Monoclinic Sr3FeTa2O9 from first principles

The starting structure is that of Ba3MgTa2O9 (P-3m1), with Mg replaced by Fe, and Ba replaced by Sr.

VASP relaxed the atoms and the lattice in PBE+U, with PBE PAW potentials (O, Fe_pv, Sr_sv, Ta_pv), a 520 eV cutoff, Gaussian smearing of 0.05 eV, U = 5.3 eV on Fe d and 5×5×3 k-points along the computed cell's own vectors. r2SCAN was run once at that geometry, with no U, from the same starting spins. The spins are collinear and spin–orbit coupling is left out, so no moment has an orbital part. An atom's moment is the part within a sphere round it, so the atoms' moments needn't add up to the cell's. In a test, such moments on V to Ni lay typically 0.2 to 0.4 μB from measured ordered moments.

Computing times, on virtual CPUs of a shared server
Method | k-points | Work | Runs | Total CPU time
PBE+U (VASP) | 5×5×3 | 1 cell of 15 atoms, relaxed | 17 | 7.4 h
r2SCAN (VASP) | 5×5×3 | 1 cell of 15 atoms, fixed geometry | 1 | 60 min
A total includes any relaxation, mostly from another method's geometry, and further runs for band edges, spin states, other properties or references, whose cells and meshes can differ.

The PBE+U formation energy is against the pure elements, each relaxed by the same method but with no U on Fe. It includes the fitted corrections of Wang et al. (2021) that the Materials Project uses: −0.687 eV for each O and −2.256 eV for each Fe. In a test on known compounds, such values lay typically 0.05 eV per atom from measured enthalpies, and over 0.18 in one case of ten. It doesn't show whether the crystal is stable against other compounds.

The crystal is monoclinic (C2). Its 15-atom cell in fractional coordinates:
a, b, c = 5.781, 5.7, 7.1 Å; α, β, γ = 88.9°, 90°, 120.47°
O 0.8175 0.162 0.678
O 0.8866 0.6879 0.6941
O 0.3695 0.2237 0.6564
O 0.654 0.8351 0.3179
O 0.1972 0.3091 0.3018
O 0.1443 0.7733 0.3395
O 0.453 0.9985 0.998
O 0.9792 0.4636 0.0136
O 0.5141 0.5334 0.9824
Fe 0.0024 0.9985 0.498
Sr 0.3303 0.6702 0.6618
Sr 0.9937 0.9985 0.998
Sr 0.6586 0.3269 0.3342
Ta 0.3261 0.6563 0.1728
Ta 0.6683 0.3408 0.8231

Spin moments in μB, in the same order of atoms:
PBE+U: 0.02 0.02 0.02 0.02 0.02 0.02 0.00 0.00 0.00 3.74 0.00 0.00 0.00 0.02 0.02
r2SCAN: 0.04 0.05 0.04 0.04 0.05 0.04 0.00 0.00 0.00 3.65 0.00 0.00 0.00 0.01 0.01

Property | Method and value
Net spin moment of the 15-atom cell | PBE+U gives 4.00 μB, r2SCAN gives 4.00 μB
Formation energy | PBE+U gives −3.222 eV/atom
Volume | PBE+U gives 13.44 Å³ per atom

In PBE+U the state given has parallel spins, and a gap at the computed k-points. Its spins started with sizes of 5 μB on Fe. The crystal was relaxed from a start with parallel spins. No other order was tried, so the true one is left open. While the symmetry was kept, the lowest of these states had partly filled d levels and no gap. So it was relaxed again with no symmetry, which lets the d orbitals fill otherwise. That lowered it by 56 meV per atom, and gave the structure and values here. The orders weren't compared again. Any distortions of under 0.02 Å were then averaged out. The crystal started in the space group P-3m1 and ended in C2. That change may belong to this one state at 0 K, and need not be seen in a sample.